Relaxed structures from a DFT study of Pd on La's site in La2O3 (P-3m1)

They can include metastable forms and reference structures, such as a clean host or a free molecule. Learned potentials proposed many of the starting structures, and made any amorphous part.

A periodic cell (La23O36Pd, charge +3, net moment 2 μB), relaxed in DD-RSH-CAM:
60
Lattice="7.8705 0 -6.1266 -3.9353 6.8161 -6.1266 3.9353 6.8161 6.1266" pbc="T T T"
O 3.884 9.057 -8.577
O 1.856 5.826 -8.461
O 5.868 5.687 -8.343
La 3.853 4.594 -7.697
La 5.834 7.877 -7.609
La 1.975 7.949 -7.47
O 5.498 3.594 -6.223
O 3.893 6.924 -6.205
O 2.006 10.063 -6.152
O 7.841 13.514 -6.152
O 7.691 6.814 -6.102
O 0.111 6.871 -6.081
O 5.716 10.226 -6.085
O 2.027 3.505 -6.017
O 7.207 0.715 -5.388
La 3.82 2.442 -4.716
La 5.75 12.316 -4.666
La -1.963 5.574 -4.562
La 5.88 5.651 -4.609
La 0.065 9.061 -4.569
La 7.776 9.054 -4.613
La 1.904 5.651 -4.474
La 3.874 9.058 -4.516
Pd 8.698 2.696 -4.229
O 7.938 4.43 -4.075
O -2.03 7.969 -4.026
O 7.815 11.353 -4.027
O -0.049 4.525 -3.864
O 5.815 7.902 -3.915
O 3.815 11.335 -3.901
O 3.917 4.655 -3.843
O 1.955 7.9 -3.814
O 4.023 2.258 -2.269
O 7.75 9.093 -2.224
O -0.059 2.247 -2.113
O 5.992 5.651 -2.108
O 9.82 5.69 -2.143
O -0.056 9.047 -2.137
O 3.903 9.104 -2.05
O 1.903 12.599 -2.086
O 1.919 5.593 -1.974
La 9.684 8.042 -1.553
La -0.002 11.272 -1.57
La 2.008 1.245 -1.543
La 7.887 4.427 -1.547
La 4.008 4.552 -1.506
La 5.829 7.947 -1.531
La 3.877 11.42 -1.498
La -0.112 4.503 -1.394
La 1.928 7.909 -1.445
O 1.939 10.329 0.015
O 3.95 6.754 0.071
O 1.921 3.265 0.246
O 8.067 7.004 0.236
La 2.059 5.721 1.533
La 5.882 5.786 1.585
La 3.885 9.109 1.561
O 1.901 7.97 2.132
O 3.988 4.535 2.193
O 5.862 8.035 2.186

A periodic cell (La23O36Pd, charge +1), relaxed in r2SCAN:
60
Lattice="7.8705 0 -6.1266 -3.9353 6.8161 -6.1266 3.9353 6.8161 6.1266" pbc="T T T"
O 5.914 5.683 -8.343
O 1.876 5.783 -8.321
La 3.833 4.627 -7.672
La 5.843 7.884 -7.567
La 1.936 8.037 -7.57
O 3.933 9.089 -7.225
O 2.007 3.48 -6.211
O 7.855 0.435 -6.054
O 6.29 3.206 -6.054
O 4.024 6.49 -6.08
O 7.842 6.593 -6.085
O -0.175 6.952 -6.085
O 6.139 10.459 -6.076
Pd 7.872 2.272 -4.929
La 3.937 9.088 -4.66
La 4.05 2.231 -4.61
La 2.035 5.616 -4.63
La 5.992 5.611 -4.616
La -1.986 5.797 -4.61
La -0.099 9.043 -4.613
La 7.895 9.175 -4.63
La 5.916 12.605 -4.616
O -0.027 4.582 -4.089
O 4.032 4.488 -3.962
O 1.977 7.931 -4.017
O 5.92 7.965 -4.017
O 3.909 11.365 -4.018
O 7.871 11.469 -3.965
O 6.284 1.385 -3.874
O 7.902 4.089 -3.871
O -2.374 8.156 -3.87
O 0.002 2.273 -2.383
O 3.934 2.26 -2.219
O 1.998 5.608 -2.179
O 6.039 5.706 -2.192
O 9.835 5.686 -2.213
O -0.041 8.954 -2.19
O 7.92 9.15 -2.179
O 1.89 12.509 -2.177
O 3.938 9.09 -2.138
La 1.928 1.171 -1.568
La -0.007 4.492 -1.57
La 9.889 7.971 -1.569
La 4.057 4.59 -1.546
La 1.991 7.894 -1.54
La 5.944 7.997 -1.539
La -0.017 11.227 -1.541
La 3.878 11.374 -1.538
La 7.961 4.529 -1.44
O 3.979 6.746 -0.088
O 1.894 10.221 -0.084
O 5.574 3.493 0.047
O 8.076 6.899 0.041
O 1.602 3.177 0.075
La 3.938 9.087 1.409
La 1.877 5.604 1.52
La 5.814 5.658 1.497
O 1.954 7.906 2.039
O 5.953 7.961 2.039
O 3.842 4.489 2.169

A periodic cell (La23O36Pd, atomic moments summing to 0.9 μB), relaxed in r2SCAN:
60
Lattice="7.8705 0 -6.1266 -3.9353 6.8161 -6.1266 3.9353 6.8161 6.1266" pbc="T T T"
O 3.962 6.914 -12.067
Pd 3.95 8.098 -10.334
O 3.94 9.009 -8.491
O 1.914 5.702 -8.404
O 5.914 5.7 -8.369
La 3.924 4.549 -7.688
La 1.967 7.936 -7.631
La 5.901 7.922 -7.597
O 5.639 3.562 -6.303
O 3.878 6.876 -6.209
O 7.829 6.851 -6.181
O 1.985 10.084 -6.156
O 5.804 10.142 -6.151
O 1.974 3.434 -6.119
O 0.052 6.819 -6.103
La 3.911 2.32 -4.656
La 5.842 12.398 -4.688
La -1.949 5.571 -4.639
La 5.935 5.603 -4.608
La 1.943 5.676 -4.587
La 7.858 9 -4.593
La 0.014 9.117 -4.634
La 3.905 9.053 -4.612
O 5.974 1.155 -4.126
O -2.008 7.953 -4.055
O 7.929 4.727 -3.955
O 5.873 7.898 -3.968
O 3.889 11.335 -3.952
O 7.844 11.297 -4.045
O 0.002 4.508 -3.924
O 3.91 4.559 -3.948
O 1.944 7.944 -3.918
O 3.985 2.226 -2.252
O -0.035 9.083 -2.174
O 3.93 9.081 -2.153
O 7.841 9.051 -2.189
O -0.002 2.279 -2.117
O 1.933 5.686 -2.145
O 5.937 5.65 -2.145
O 1.96 12.546 -2.081
O 9.909 5.703 -2.038
La 7.899 4.49 -1.635
La 3.935 4.523 -1.52
La 1.953 7.935 -1.502
La 5.887 7.917 -1.523
La 0.037 11.317 -1.502
La 3.936 11.356 -1.52
La 1.988 1.223 -1.429
La -0.014 4.528 -1.432
La 9.837 8.026 -1.421
O 2.293 3.471 -0.131
O 3.978 6.827 0.029
O 1.978 10.217 0.005
O 7.846 6.831 0.073
La 2.015 5.649 1.547
La 5.922 5.742 1.534
La 3.936 9.064 1.538
O 3.998 4.542 2.225
O 1.975 7.935 2.204
O 5.9 7.983 2.202
